Relaxed structures: IrAl

A uniaxial stress strained IrAl along [111]. Positive strain is tensile. The atoms and the rest of the lattice relaxed, so that the only stress is the imposed one.

IrAl (Pm-3m), -1% uniaxial strain along [111], relaxed in LDA (VASP):
{"group": "R-3m", "cell": {"a": 4.223, "c": 5.106}, "sites": [["Al", "3b", 0, 0, 0.5], ["Ir", "3a", 0, 0, 0]]}

IrAl (Pm-3m), -2% uniaxial strain along [111], relaxed in LDA (VASP):
{"group": "R-3m", "cell": {"a": 4.234, "c": 5.055}, "sites": [["Al", "3b", 0, 0, 0.5], ["Ir", "3a", 0, 0, 0]]}

IrAl (Pm-3m), -3% uniaxial strain along [111], relaxed in LDA (VASP):
{"group": "R-3m", "cell": {"a": 4.246, "c": 5.003}, "sites": [["Al", "3b", 0, 0, 0.5], ["Ir", "3a", 0, 0, 0]]}

IrAl (Pm-3m), -3% uniaxial strain along [111], other dimensions held, relaxed in LDA (VASP):
{"group": "R-3m", "cell": {"a": 4.211, "c": 5.003}, "sites": [["Al", "3b", 0, 0, 0.5], ["Ir", "3a", 0, 0, 0]]}
